Tetragonal MnFe2PdCo2 from first principles

MnFe2PdCo2 was built from MnFe2PdNi2 (P4mm; itself made from NiFe by substitution) by replacing Ni by Co.

Structure relaxed by r2SCAN in our DFT code. Relaxed separately: the hybrid HSE06 (our DFT code) and PBEsol (our DFT code).

Computing times, on virtual CPUs of a shared AMD EPYC server
Method | k-points | One run
r2SCAN (our DFT code) | 15×15×4 | 3.2 min on 1 CPU
PBEsol (our DFT code) | 15×15×4 | 1.8 min on 1 CPU
r2SCAN-L (VASP) | 15×15×4 | not given
r2SCAN (our DFT code, second run) | 15×15×4 | 92 s on 1 CPU
HSEsol (our DFT code) | 12×12×3 | 68 s on 8 CPUs
HSE06 (our DFT code) | 12×12×3 | 2.4 min on 8 CPUs
PBEsol+DMFT (w2dynamics) | 16×16×6 | not given
One run is the wall time to compute the 6-atom cell from scratch, at fixed geometry with those k-points, plus any analysis of its bands, orbitals and charges, which differs between methods. DMFT's k-points and times are for primitive cells, which can have fewer atoms, and one run covers its bands and all the iterations of its loop.

r2SCAN tends to overstate a metal's moments. The formation energy's elemental references include antiferromagnetic fcc Mn. HSE06 tends to make a metal's bands too wide and its moments too large, so a GGA is often nearer to measurement. Bulk MnFe2PdCo2 was computed with parallel spins. At its relaxed geometry under PBEsol, the lower of two antiparallel starts ends within 15 meV per magnetic atom, so the true order is left open.

Property | Method and value
Formation energy (eV/atom) | r2SCAN gives −0.224, HSE06 gives −0.423, PBEsol gives 0.007
Spin moment per atom (μB) | r2SCAN gives 2.33, HSE06 gives 2.48, PBEsol gives 2.09
Volume per atom (Å³) | r2SCAN gives 12.55, HSE06 gives 13.09, PBEsol gives 11.98
Bulk modulus (GPa) | r2SCAN gives 172, PBEsol gives 194

It has no band gap in r2SCAN. It has none in HSEsol or HSE06 either. Dynamical mean-field theory (PBEsol+DMFT in w2dynamics; U = 7.3 eV and J = 0.88 eV on Co d; U = 6.6 eV and J = 0.82 eV on Fe d; U = 6 eV and J = 0.76 eV on Mn d; U = 5.1 eV and J = 0.7 eV on Pd d) describes the paramagnet at 600 K. Such results depend on U and J. The paramagnet is a bad metal, in which d electrons of Mn and Fe scatter too strongly to form quasiparticles, so it has no mass enhancement. It has unscreened d moments of up to 3.8 μB.

At 0 K, PBEsol finds no imaginary vibration at the zone centre.

data_MnFe2PdCo2
_symmetry_space_group_name_H-M 'P4mm'
_symmetry_Int_Tables_number 99
_cell_length_a 2.894
_cell_length_b 2.894
_cell_length_c 8.988
_cell_angle_alpha 90
_cell_angle_beta 90
_cell_angle_gamma 90
loop_
_atom_site_label
_atom_site_fract_x
_atom_site_fract_y
_atom_site_fract_z
Mn1 0 0 0.3145
Fe1 0 0 0.9997
Fe2 0 0 0.6905
Co1 0.5 0.5 0.1491
Co2 0.5 0.5 0.8399
Pd1 0.5 0.5 0.5063